Relaxed structures: GaAlP2

Superlattices of GaAlP2 and InAlP2 were built with (001) interfaces. Each has n planes of Ga and then n of In, and n was varied. Indices refer to the conventional cell of the ordered crystal (Pmc21). On the hexagonal axes of the simpler crystal in which Al and Ga aren't told apart, (001) is of the type {0001}. Each stands free: its atoms and lattice relaxed, so the two kinds of layer share one in-plane lattice. The two pure crystals are given unstrained, in the same structure.

InGaAl2P4 (Pm), 1 + 1 superlattice, relaxed in PBEsol:
{"group": "Pm", "cell": {"a": 6.456, "b": 3.922, "c": 6.794, "beta": 90.1}, "sites": [["Al", "1a", 0.4998, 0, 0.3318], ["Al", "1a", 0.9993, 0, 0.6629], ["Ga", "1b", 0.0006, 0.5, 0.1714], ["In", "1b", 0.5027, 0.5, 0.8349], ["P", "1a", 0.3641, 0, 0.6498], ["P", "1a", 0.8703, 0, 0.3317], ["P", "1b", 0.3686, 0.5, 0.1821], ["P", "1b", 0.8947, 0.5, 0.8354]]}

InGaAl2P4 (Pm), 2 + 2 superlattice, relaxed in PBEsol:
{"group": "Pm", "cell": {"a": 6.788, "b": 3.923, "c": 12.923, "beta": 90.08}, "sites": [["Al", "1a", 0.3338, 0, 0.0051], ["Al", "1a", 0.3358, 0, 0.4938], ["Al", "1a", 0.6634, 0, 0.7553], ["Al", "1a", 0.6661, 0, 0.2443], ["Ga", "1b", 0.1671, 0.5, 0.2487], ["Ga", "1b", 0.8321, 0.5, 0.0023], ["In", "1b", 0.1714, 0.5, 0.7529], ["In", "1b", 0.8309, 0.5, 0.5006], ["P", "1a", 0.3315, 0, 0.1883], ["P", "1a", 0.3499, 0, 0.6779], ["P", "1a", 0.6541, 0, 0.4262], ["P", "1a", 0.665, 0, 0.9408], ["P", "1b", 0.1676, 0.5, 0.9485], ["P", "1b", 0.1784, 0.5, 0.4329], ["P", "1b", 0.8186, 0.5, 0.6959], ["P", "1b", 0.8343, 0.5, 0.1866]]}

InGaAl2P4 (Pm), 3 + 3 superlattice, relaxed in PBEsol:
{"group": "Pm", "cell": {"a": 6.784, "b": 3.923, "c": 19.391, "beta": 90.04}, "sites": [["Al", "1a", 0.3339, 0, 0.6729], ["Al", "1a", 0.3346, 0, 0.9941], ["Al", "1a", 0.3395, 0, 0.3338], ["Al", "1a", 0.6645, 0, 0.5068], ["Al", "1a", 0.6653, 0, 0.1604], ["Al", "1a", 0.6675, 0, 0.8334], ["Ga", "1b", 0.1641, 0.5, 0.8329], ["Ga", "1b", 0.832, 0.5, 0.6698], ["Ga", "1b", 0.832, 0.5, 0.9962], ["In", "1b", 0.1682, 0.5, 0.5016], ["In", "1b", 0.1713, 0.5, 0.1627], ["In", "1b", 0.826, 0.5, 0.332], ["P", "1a", 0.3327, 0, 0.8717], ["P", "1a", 0.3455, 0, 0.5514], ["P", "1a", 0.3526, 0, 0.2115], ["P", "1a", 0.6528, 0, 0.3844], ["P", "1a", 0.6659, 0, 0.0372], ["P", "1a", 0.669, 0, 0.711], ["P", "1b", 0.1641, 0.5, 0.7105], ["P", "1b", 0.168, 0.5, 0.032], ["P", "1b", 0.1792, 0.5, 0.3712], ["P", "1b", 0.8183, 0.5, 0.2013], ["P", "1b", 0.8209, 0.5, 0.5473], ["P", "1b", 0.8321, 0.5, 0.8737]]}

InAlP2 (Pmc21), relaxed in PBEsol:
{"group": "Pmc2_1", "cell": {"a": 3.995, "b": 6.925, "c": 6.575}, "sites": [["Al", "2a", 0, 0.3367, 0.001], ["In", "2b", 0.5, 0.1715, 0.498], ["P", "2a", 0, 0.349, 0.6401], ["P", "2b", 0.5, 0.1798, 0.1108]]}
